Relaxed structures: Zr8OsRu

A uniaxial stress strained Zr8OsRu along [001]. Positive strain is tensile. Indices refer to the conventional cell of the ordered crystal (P-1). On the tetragonal axes of the simpler crystal in which Os and Ru aren't told apart, [001] is of the type <001>. The atoms and the rest of the lattice relaxed, so that the only stress is the imposed one.

Zr8OsRu (P-1), -1.6% uniaxial strain along [001], relaxed in r2SCAN:
{"group": "P-1", "cell": {"a": 5.858, "b": 5.858, "c": 6.516, "alpha": 73.86, "beta": 73.85, "gamma": 85.57}, "sites": [["Os", "1a", 0, 0, 0], ["Ru", "1b", 0, 0, 0.5], ["Zr", "2i", 0.1907, 0.3605, 0.6122], ["Zr", "2i", 0.1911, 0.3625, 0.1116], ["Zr", "2i", 0.3608, 0.8089, 0.7077], ["Zr", "2i", 0.3619, 0.8098, 0.2071]]}

Zr8OsRu (P-1), -1.6% uniaxial strain along [001], relaxed in PBEsol:
{"group": "P-1", "cell": {"a": 5.783, "b": 5.785, "c": 6.43, "alpha": 73.88, "beta": 73.88, "gamma": 85.58}, "sites": [["Os", "1a", 0, 0, 0], ["Ru", "1b", 0, 0, 0.5], ["Zr", "2i", 0.1917, 0.3634, 0.6111], ["Zr", "2i", 0.1922, 0.3654, 0.1108], ["Zr", "2i", 0.3637, 0.8079, 0.707], ["Zr", "2i", 0.3649, 0.8088, 0.2066]]}

Zr8OsRu (P-1), -1.6% uniaxial strain along [001], relaxed in HSE06:
{"group": "P-1", "cell": {"a": 5.862, "b": 5.862, "c": 6.484, "alpha": 73.95, "beta": 73.95, "gamma": 85.6}, "sites": [["Os", "1a", 0, 0, 0], ["Ru", "1b", 0, 0, 0.5], ["Zr", "2i", 0.1889, 0.6396, 0.7928], ["Zr", "2i", 0.1896, 0.6412, 0.2923], ["Zr", "2i", 0.3583, 0.1889, 0.613], ["Zr", "2i", 0.3605, 0.1894, 0.1124]]}

Zr8OsRu (P-1), -0.8% uniaxial strain along [001], relaxed in r2SCAN:
{"group": "P-1", "cell": {"a": 5.848, "b": 5.848, "c": 6.569, "alpha": 73.7, "beta": 73.69, "gamma": 85.47}, "sites": [["Os", "1a", 0, 0, 0], ["Ru", "1b", 0, 0, 0.5], ["Zr", "2i", 0.1906, 0.3606, 0.6122], ["Zr", "2i", 0.191, 0.3627, 0.1115], ["Zr", "2i", 0.3611, 0.8089, 0.7077], ["Zr", "2i", 0.3621, 0.8098, 0.2069]]}

Zr8OsRu (P-1), -0.8% uniaxial strain along [001], relaxed in PBEsol:
{"group": "P-1", "cell": {"a": 5.774, "b": 5.776, "c": 6.482, "alpha": 73.73, "beta": 73.72, "gamma": 85.5}, "sites": [["Os", "1a", 0, 0, 0], ["Ru", "1b", 0, 0, 0.5], ["Zr", "2i", 0.1917, 0.3634, 0.6111], ["Zr", "2i", 0.1922, 0.3655, 0.1107], ["Zr", "2i", 0.3637, 0.8079, 0.707], ["Zr", "2i", 0.3649, 0.8088, 0.2065]]}

Zr8OsRu (P-1), -0.8% uniaxial strain along [001], relaxed in HSE06:
{"group": "P-1", "cell": {"a": 5.854, "b": 5.855, "c": 6.537, "alpha": 73.8, "beta": 73.79, "gamma": 85.5}, "sites": [["Os", "1a", 0, 0, 0], ["Ru", "1b", 0, 0, 0.5], ["Zr", "2i", 0.1888, 0.6395, 0.7929], ["Zr", "2i", 0.1896, 0.6411, 0.2923], ["Zr", "2i", 0.3584, 0.1888, 0.6131], ["Zr", "2i", 0.3607, 0.1893, 0.1123]]}

Zr8OsRu (P-1), +0.8% uniaxial strain along [001], relaxed in r2SCAN:
{"group": "P-1", "cell": {"a": 5.831, "b": 5.831, "c": 6.675, "alpha": 73.38, "beta": 73.38, "gamma": 85.28}, "sites": [["Os", "1a", 0, 0, 0], ["Ru", "1b", 0, 0, 0.5], ["Zr", "2i", 0.1901, 0.3607, 0.6123], ["Zr", "2i", 0.1906, 0.3628, 0.1114], ["Zr", "2i", 0.3615, 0.8091, 0.7075], ["Zr", "2i", 0.3624, 0.8099, 0.2066]]}

Zr8OsRu (P-1), +0.8% uniaxial strain along [001], relaxed in PBEsol:
{"group": "P-1", "cell": {"a": 5.757, "b": 5.759, "c": 6.586, "alpha": 73.41, "beta": 73.38, "gamma": 85.32}, "sites": [["Os", "1a", 0, 0, 0], ["Ru", "1b", 0, 0, 0.5], ["Zr", "2i", 0.1916, 0.3634, 0.6112], ["Zr", "2i", 0.1921, 0.3655, 0.1107], ["Zr", "2i", 0.3638, 0.808, 0.707], ["Zr", "2i", 0.3648, 0.8089, 0.2064]]}

Zr8OsRu (P-1), +0.8% uniaxial strain along [001], relaxed in HSE06:
{"group": "P-1", "cell": {"a": 5.839, "b": 5.84, "c": 6.642, "alpha": 73.49, "beta": 73.46, "gamma": 85.32}, "sites": [["Os", "1a", 0, 0, 0], ["Ru", "1b", 0, 0, 0.5], ["Zr", "2i", 0.1887, 0.6392, 0.7932], ["Zr", "2i", 0.1895, 0.6409, 0.2923], ["Zr", "2i", 0.3587, 0.1886, 0.6131], ["Zr", "2i", 0.361, 0.1892, 0.1121]]}

Zr8OsRu (P-1), +1.6% uniaxial strain along [001], relaxed in r2SCAN:
{"group": "P-1", "cell": {"a": 5.822, "b": 5.822, "c": 6.728, "alpha": 73.23, "beta": 73.22, "gamma": 85.18}, "sites": [["Os", "1a", 0, 0, 0], ["Ru", "1b", 0, 0, 0.5], ["Zr", "2i", 0.19, 0.6376, 0.7936], ["Zr", "2i", 0.1908, 0.6384, 0.2925], ["Zr", "2i", 0.3606, 0.1898, 0.6124], ["Zr", "2i", 0.3628, 0.1903, 0.1114]]}

Zr8OsRu (P-1), +1.6% uniaxial strain along [001], relaxed in PBEsol:
{"group": "P-1", "cell": {"a": 5.748, "b": 5.75, "c": 6.639, "alpha": 73.26, "beta": 73.21, "gamma": 85.23}, "sites": [["Os", "1a", 0, 0, 0], ["Ru", "1b", 0, 0, 0.5], ["Zr", "2i", 0.1915, 0.3634, 0.6112], ["Zr", "2i", 0.1921, 0.3655, 0.1106], ["Zr", "2i", 0.3637, 0.8081, 0.7071], ["Zr", "2i", 0.3647, 0.8089, 0.2064]]}

Zr8OsRu (P-1), +1.6% uniaxial strain along [001], relaxed in HSE06:
{"group": "P-1", "cell": {"a": 5.831, "b": 5.832, "c": 6.695, "alpha": 73.34, "beta": 73.3, "gamma": 85.23}, "sites": [["Os", "1a", 0, 0, 0], ["Ru", "1b", 0, 0, 0.5], ["Zr", "2i", 0.1886, 0.6389, 0.7934], ["Zr", "2i", 0.1894, 0.6407, 0.2924], ["Zr", "2i", 0.3588, 0.1883, 0.6132], ["Zr", "2i", 0.3611, 0.189, 0.112]]}

Zr8OsRu (P-1), +1.6% uniaxial strain along [001], other dimensions held, relaxed in r2SCAN:
{"group": "P-1", "cell": {"a": 5.847, "b": 5.847, "c": 6.728, "alpha": 73.29, "beta": 73.29, "gamma": 85.24}, "sites": [["Os", "1a", 0, 0, 0], ["Ru", "1b", 0, 0, 0.5], ["Zr", "2i", 0.1896, 0.6384, 0.7935], ["Zr", "2i", 0.1904, 0.6392, 0.2923], ["Zr", "2i", 0.3599, 0.1895, 0.6127], ["Zr", "2i", 0.3621, 0.1901, 0.1116]]}

Zr8OsRu (P-1), +1.6% uniaxial strain along [001], other dimensions held, relaxed in PBEsol:
{"group": "P-1", "cell": {"a": 5.773, "b": 5.775, "c": 6.639, "alpha": 73.32, "beta": 73.3, "gamma": 85.27}, "sites": [["Os", "1a", 0, 0, 0], ["Ru", "1b", 0, 0, 0.5], ["Zr", "2i", 0.1912, 0.3626, 0.6115], ["Zr", "2i", 0.1917, 0.3647, 0.1108], ["Zr", "2i", 0.3631, 0.8083, 0.7072], ["Zr", "2i", 0.364, 0.8092, 0.2064]]}

Zr8OsRu (P-1), +1.6% uniaxial strain along [001], other dimensions held, relaxed in HSE06:
{"group": "P-1", "cell": {"a": 5.853, "b": 5.854, "c": 6.695, "alpha": 73.4, "beta": 73.38, "gamma": 85.28}, "sites": [["Os", "1a", 0, 0, 0], ["Ru", "1b", 0, 0, 0.5], ["Zr", "2i", 0.1882, 0.6396, 0.7932], ["Zr", "2i", 0.189, 0.6414, 0.2922], ["Zr", "2i", 0.3582, 0.1881, 0.6135], ["Zr", "2i", 0.3604, 0.1888, 0.1122]]}
